Relaxed structures: Y4Co3Zn

Biaxial strain was applied to Y4Co3Zn in the (010) plane. Positive strain is tensile. Indices refer to the conventional cell of the ordered crystal (Pmm2). The atoms and the rest of the lattice relaxed, so that the only stress is the imposed one.

Y4Co3Zn (Pmm2), spin-polarized, relaxed in PBEsol:
{"group": "Pmm2", "cell": {"a": 3.964, "b": 3.968, "c": 10.258}, "sites": [["Co", "1a", 0, 0, 0.3079], ["Co", "1b", 0, 0.5, 0.4112], ["Co", "1c", 0.5, 0, 0.7871], ["Y", "1a", 0, 0, 0.0004], ["Y", "1b", 0, 0.5, 0.7076], ["Y", "1c", 0.5, 0, 0.5014], ["Y", "1d", 0.5, 0.5, 0.223], ["Zn", "1d", 0.5, 0.5, 0.9217]]}

Y4Co3Zn (Pmm2), -1% biaxial strain in the (010) plane, spin-polarized, relaxed in PBEsol:
{"group": "Pmm2", "cell": {"a": 3.924, "b": 4.022, "c": 10.155}, "sites": [["Co", "1a", 0, 0, 0.3077], ["Co", "1b", 0, 0.5, 0.4116], ["Co", "1c", 0.5, 0, 0.7883], ["Y", "1a", 0, 0, 0.9997], ["Y", "1b", 0, 0.5, 0.7067], ["Y", "1c", 0.5, 0, 0.5017], ["Y", "1d", 0.5, 0.5, 0.2229], ["Zn", "1d", 0.5, 0.5, 0.9216]]}

Y4Co3Zn (Pmm2), -1% biaxial strain in the (010) plane, spin-polarized, relaxed in r2SCAN (doubtful):
{"group": "Pmm2", "cell": {"a": 3.925, "b": 3.987, "c": 10.962}, "sites": [["Co", "1a", 0, 0, 0.3072], ["Co", "1b", 0, 0.5, 0.4066], ["Co", "1c", 0.5, 0, 0.7907], ["Y", "1a", 0, 0, 0.0056], ["Y", "1b", 0, 0.5, 0.7087], ["Y", "1c", 0.5, 0, 0.4944], ["Y", "1d", 0.5, 0.5, 0.2219], ["Zn", "1d", 0.5, 0.5, 0.9252]]}

Y4Co3Zn (Pmm2), -0.5% biaxial strain in the (010) plane, spin-polarized, relaxed in PBEsol:
{"group": "Pmm2", "cell": {"a": 3.944, "b": 3.994, "c": 10.206}, "sites": [["Co", "1a", 0, 0, 0.3078], ["Co", "1b", 0, 0.5, 0.4114], ["Co", "1c", 0.5, 0, 0.7877], ["Y", "1a", 0, 0, 0.0001], ["Y", "1b", 0, 0.5, 0.7071], ["Y", "1c", 0.5, 0, 0.5015], ["Y", "1d", 0.5, 0.5, 0.2229], ["Zn", "1d", 0.5, 0.5, 0.9217]]}

Y4Co3Zn (Pmm2), -0.5% biaxial strain in the (010) plane, spin-polarized, relaxed in r2SCAN (doubtful):
{"group": "Pmm2", "cell": {"a": 3.945, "b": 3.969, "c": 11.018}, "sites": [["Co", "1a", 0, 0, 0.3071], ["Co", "1b", 0, 0.5, 0.4064], ["Co", "1c", 0.5, 0, 0.7907], ["Y", "1a", 0, 0, 0.0056], ["Y", "1b", 0, 0.5, 0.709], ["Y", "1c", 0.5, 0, 0.4941], ["Y", "1d", 0.5, 0.5, 0.222], ["Zn", "1d", 0.5, 0.5, 0.9252]]}

Y4Co3Zn (Pmm2), +0.5% biaxial strain in the (010) plane, spin-polarized, relaxed in PBEsol:
{"group": "Pmm2", "cell": {"a": 3.945, "b": 3.984, "c": 10.309}, "sites": [["Co", "1a", 0, 0, 0.6919], ["Co", "1b", 0, 0.5, 0.2135], ["Co", "1c", 0.5, 0, 0.5891], ["Y", "1a", 0, 0, 0.9995], ["Y", "1b", 0, 0.5, 0.4987], ["Y", "1c", 0.5, 0, 0.2919], ["Y", "1d", 0.5, 0.5, 0.7769], ["Zn", "1d", 0.5, 0.5, 0.0783]]}

Y4Co3Zn (Pmm2), +0.5% biaxial strain in the (010) plane, spin-polarized, relaxed in r2SCAN (doubtful):
{"group": "Pmm2", "cell": {"a": 3.936, "b": 3.985, "c": 11.128}, "sites": [["Co", "1a", 0, 0, 0.6931], ["Co", "1b", 0, 0.5, 0.2092], ["Co", "1c", 0.5, 0, 0.594], ["Y", "1a", 0, 0, 0.9944], ["Y", "1b", 0, 0.5, 0.5064], ["Y", "1c", 0.5, 0, 0.2903], ["Y", "1d", 0.5, 0.5, 0.7776], ["Zn", "1d", 0.5, 0.5, 0.0749]]}

Y4Co3Zn (Pmm2), +1% biaxial strain in the (010) plane, spin-polarized, relaxed in PBEsol:
{"group": "Pmm2", "cell": {"a": 3.923, "b": 4.003, "c": 10.36}, "sites": [["Co", "1a", 0, 0, 0.6918], ["Co", "1b", 0, 0.5, 0.2142], ["Co", "1c", 0.5, 0, 0.5893], ["Y", "1a", 0, 0, 0.9993], ["Y", "1b", 0, 0.5, 0.4987], ["Y", "1c", 0.5, 0, 0.2915], ["Y", "1d", 0.5, 0.5, 0.7768], ["Zn", "1d", 0.5, 0.5, 0.0783]]}

Y4Co3Zn (Pmm2), +1% biaxial strain in the (010) plane, spin-polarized, relaxed in r2SCAN (doubtful):
{"group": "Pmm2", "cell": {"a": 3.919, "b": 4.004, "c": 11.184}, "sites": [["Co", "1a", 0, 0, 0.6932], ["Co", "1b", 0, 0.5, 0.2091], ["Co", "1c", 0.5, 0, 0.5942], ["Y", "1a", 0, 0, 0.9944], ["Y", "1b", 0, 0.5, 0.5066], ["Y", "1c", 0.5, 0, 0.2899], ["Y", "1d", 0.5, 0.5, 0.7774], ["Zn", "1d", 0.5, 0.5, 0.075]]}

Y4Co3Zn (Pmm2), +1% biaxial strain in the (010) plane, other dimensions held, spin-polarized, relaxed in PBEsol:
{"group": "Pmm2", "cell": {"a": 3.968, "b": 4.003, "c": 10.36}, "sites": [["Co", "1a", 0, 0, 0.6901], ["Co", "1b", 0, 0.5, 0.213], ["Co", "1c", 0.5, 0, 0.59], ["Y", "1a", 0, 0, 0.001], ["Y", "1b", 0, 0.5, 0.499], ["Y", "1c", 0.5, 0, 0.2917], ["Y", "1d", 0.5, 0.5, 0.7765], ["Zn", "1d", 0.5, 0.5, 0.0787]]}

Y4Co3Zn (Pmm2), +1% biaxial strain in the (010) plane, other dimensions held, spin-polarized, relaxed in r2SCAN (doubtful: it relaxed to a cell whose proportions differ from the given one's by over 8%):
{"group": "Pmm2", "cell": {"a": 3.952, "b": 4.004, "c": 11.184}, "sites": [["Co", "1a", 0, 0, 0.6924], ["Co", "1b", 0, 0.5, 0.2084], ["Co", "1c", 0.5, 0, 0.5949], ["Y", "1a", 0, 0, 0.9951], ["Y", "1b", 0, 0.5, 0.507], ["Y", "1c", 0.5, 0, 0.2897], ["Y", "1d", 0.5, 0.5, 0.7772], ["Zn", "1d", 0.5, 0.5, 0.075]]}
